Crystal record: KLaMoO4 (P4/nmm)

KLaMoO4 was derived from KLaTiO4 (P4/nmm) by replacing Ti by Mo.

Our DFT code relaxed the cell in PBEsol, with our DFT code's soft PAW datasets, plane waves to 420 eV, Gaussian smearing of 0.1 eV. That geometry also served for the hybrid HSE06 (our DFT code) and AM05+U (VASP; U = 4.2 eV on Ti d, U = 3.5 eV on Mo d).

Computing times, on virtual CPUs of a shared Intel Xeon (Granite Rapids) server
Method | k-points | One run
PBEsol (our DFT code) | 9×9×3 | 2.3 min on 2 CPUs
AM05+U (VASP) | 9×9×3 | not given
HSE06 (our DFT code) | 5×5×2 | 2.9 min on 8 CPUs
One run is the wall time to compute the 14-atom cell from scratch, at fixed geometry with those k-points, plus any analysis of its bands, orbitals and charges, which differs between methods.

Bulk KLaMoO4 was computed with parallel spins. At its relaxed geometry under PBEsol, the lower of two antiparallel starts ends within 15 meV per magnetic atom, so the true order is left open.

The crystal is tetragonal (P4/nmm). Its primitive cell in extended XYZ format, in Å:
14
Lattice="3.9732 0 0 0 3.9732 0 0 0 12.8531" pbc="T T T"
O 0 0 2.939
O 1.987 1.987 2.939
O 1.987 1.987 9.914
O 0 0 9.914
O 0 1.987 7.882
O 1.987 0 4.972
O 0 1.987 11.942
O 1.987 0 0.911
K 0 1.987 5.207
K 1.987 0 7.646
Mo 1.987 0 3.122
Mo 0 1.987 9.731
La 0 1.987 1.402
La 1.987 0 11.451

At 0 K, PBEsol finds no imaginary vibration at the zone centre, though the machine-learned potential MACE-MPA-0 finds it unstable, with imaginary vibration in a supercell of 56 atoms (down to 90i cm⁻¹).

Property | Method and value
Formation energy (eV/atom) | PBEsol gives −2.425
Spin moment per atom (μB) | PBEsol gives 0.16, HSE06 gives 0.23, AM05+U gives 0.27
Volume per atom (Å³) | PBEsol gives 14.49
Bulk modulus (GPa) | PBEsol gives 98

It has no band gap in PBEsol, and the states at the Fermi level are mainly Mo d and O p. The machine-learned potential MACE-MPA-0 disagrees on the volume per atom, giving 15.83 Å³.